Relaxed structures: MgGeSi2N4

In MgGeSi2N4 at 8 GPa, every Mg atom was replaced by Zn or Sn. Each began in the structure of MgGeSi2N4, and the atoms and the lattice relaxed at 8 GPa within its symmetry.

MgGeSi2N4 (I-4), at 8 GPa, relaxed in r2SCAN (VASP):
{"group": "I-4", "cell": {"a": 4.791, "c": 7.575}, "sites": [["Ge", "2a", 0, 0, 0], ["Mg", "2c", 0, 0.5, 0.25], ["N", "8g", 0.1683, 0.7633, 0.634], ["Si", "2b", 0, 0, 0.5], ["Si", "2d", 0, 0.5, 0.75]]}

ZnGeSi2N4 (I-4), at 8 GPa, relaxed in r2SCAN (VASP):
{"group": "I-4", "cell": {"a": 4.655, "c": 7.964}, "sites": [["Ge", "2a", 0, 0, 0], ["N", "8g", 0.1713, 0.7646, 0.6334], ["Si", "2b", 0, 0, 0.5], ["Si", "2d", 0, 0.5, 0.75], ["Zn", "2c", 0, 0.5, 0.25]]}

ZnGeSi2N4 (I-4), at 8 GPa, relaxed in PBEsol (VASP):
{"group": "I-4", "cell": {"a": 4.639, "c": 7.979}, "sites": [["Ge", "2a", 0, 0, 0], ["N", "8g", 0.1748, 0.765, 0.6335], ["Si", "2b", 0, 0, 0.5], ["Si", "2d", 0, 0.5, 0.75], ["Zn", "2c", 0, 0.5, 0.25]]}

SnGeSi2N4 (I-4), at 8 GPa, relaxed in r2SCAN (VASP):
{"group": "I-4", "cell": {"a": 5.135, "c": 7.3}, "sites": [["Ge", "2a", 0, 0, 0], ["N", "8g", 0.1353, 0.7446, 0.6204], ["Si", "2b", 0, 0, 0.5], ["Si", "2d", 0, 0.5, 0.75], ["Sn", "2c", 0, 0.5, 0.25]]}

SnGeSi2N4 (I-4), at 8 GPa, relaxed in PBEsol (VASP):
{"group": "I-4", "cell": {"a": 5.207, "c": 6.976}, "sites": [["Ge", "2a", 0, 0, 0], ["N", "8g", 0.1401, 0.7437, 0.6192], ["Si", "2b", 0, 0, 0.5], ["Si", "2d", 0, 0.5, 0.75], ["Sn", "2c", 0, 0.5, 0.25]]}
